Relaxed structures: Ru3ZnSi2

In Ru3ZnSi2 at 9 GPa, every Si atom was replaced by Ge or Sn. Each began in the structure of Ru3ZnSi2, and the atoms and the lattice relaxed at 9 GPa within its symmetry.

Ru3ZnSi2 (P4/mmm), at 9 GPa, relaxed in SOGGA11 (VASP):
{"group": "P4/mmm", "cell": {"a": 2.896, "c": 8.989}, "sites": [["Ru", "1a", 0, 0, 0], ["Ru", "2g", 0, 0, 0.3108], ["Si", "2h", 0.5, 0.5, 0.1679], ["Zn", "1d", 0.5, 0.5, 0.5]]}

Ru3ZnGe2 (P4/mmm), at 9 GPa, relaxed in r2SCAN (VASP):
{"group": "P4/mmm", "cell": {"a": 2.966, "c": 8.914}, "sites": [["Ge", "2h", 0.5, 0.5, 0.1723], ["Ru", "1a", 0, 0, 0], ["Ru", "2g", 0, 0, 0.3253], ["Zn", "1d", 0.5, 0.5, 0.5]]}

Ru3ZnGe2 (P4/mmm), at 9 GPa, relaxed in PBEsol (GPAW):
{"group": "P4/mmm", "cell": {"a": 2.955, "c": 8.868}, "sites": [["Ge", "2h", 0.5, 0.5, 0.1723], ["Ru", "1a", 0, 0, 0], ["Ru", "2g", 0, 0, 0.3266], ["Zn", "1d", 0.5, 0.5, 0.5]]}

Ru3ZnGe2 (P4/mmm), at 9 GPa, relaxed in SOGGA11 (VASP):
{"group": "P4/mmm", "cell": {"a": 2.99, "c": 9.036}, "sites": [["Ge", "2h", 0.5, 0.5, 0.1718], ["Ru", "1a", 0, 0, 0], ["Ru", "2g", 0, 0, 0.3219], ["Zn", "1d", 0.5, 0.5, 0.5]]}

Ru3ZnSn2 (P4/mmm), at 9 GPa, relaxed in r2SCAN (VASP):
{"group": "P4/mmm", "cell": {"a": 3.118, "c": 9.154}, "sites": [["Ru", "1a", 0, 0, 0], ["Ru", "2g", 0, 0, 0.3433], ["Sn", "2h", 0.5, 0.5, 0.178], ["Zn", "1d", 0.5, 0.5, 0.5]]}

Ru3ZnSn2 (P4/mmm), at 9 GPa, relaxed in PBEsol (GPAW):
{"group": "P4/mmm", "cell": {"a": 3.102, "c": 9.098}, "sites": [["Ru", "1a", 0, 0, 0], ["Ru", "2g", 0, 0, 0.344], ["Sn", "2h", 0.5, 0.5, 0.178], ["Zn", "1d", 0.5, 0.5, 0.5]]}

Ru3ZnSn2 (P4/mmm), at 9 GPa, relaxed in SOGGA11 (VASP):
{"group": "P4/mmm", "cell": {"a": 3.15, "c": 9.232}, "sites": [["Ru", "1a", 0, 0, 0], ["Ru", "2g", 0, 0, 0.3417], ["Sn", "2h", 0.5, 0.5, 0.1778], ["Zn", "1d", 0.5, 0.5, 0.5]]}
